Relaxed structures: BeBr2

In BeBr2, every Br atom was replaced by Cl or I. Each began in the structure of BeBr2, and the atoms and the lattice relaxed within its symmetry.

BeCl2 (Ibam), held on the lattice of BeBr2, relaxed in PBE+D3(BJ) (VASP):
{"group": "Ibam", "cell": {"a": 5.508, "b": 10.426, "c": 5.495}, "sites": [["Be", "4a", 0, 0, 0.25], ["Cl", "8j", 0.1953, 0.1038, 0]]}
